Y4SbBi3 (Pm-3m)

Y4SbBi3 was derived from La4SbBi3 (Pm-3m; itself made from LaBi by substitution) by replacing La by Y.

The geometry is from PBE (VASP, 450 eV cutoff) under symmetry constraints. Values from the machine-learned potential PET-OMAD-S+D3(BJ) follow a separate relaxation.

Computing times, on virtual CPUs of a shared server
Method | k-points | One run
PBE (VASP) | 4×4×4 | not given
rSCAN (GPAW) | 4×4×4 | 3.2 min on 6 CPUs
PET-OMAD-S+D3(BJ) | n/a | under 1 s on 1 CPU
One run is the wall time to compute the 8-atom cell from scratch, at fixed geometry with those k-points, plus any analysis of its bands, orbitals and charges, which differs between methods.

Cubic, Pm-3m (No. 221), with a = 6.294 Å
Sb 1a (0, 0, 0)
Y 3d (0, 0, 1/2), 1b (1/2, 1/2, 1/2)
Bi 3c (0, 1/2, 1/2)

Formation energy (eV/atom): PBE gives −0.981, PET-OMAD-S+D3(BJ) gives −1.060
Volume per atom (Å³): PBE gives 31.17, PET-OMAD-S+D3(BJ) gives 28.59
Bulk modulus (GPa): PET-OMAD-S+D3(BJ) gives 63

It has no band gap in PBE.

At 0 K, PBE in the program Quantum ESPRESSO finds no imaginary vibration at the zone centre.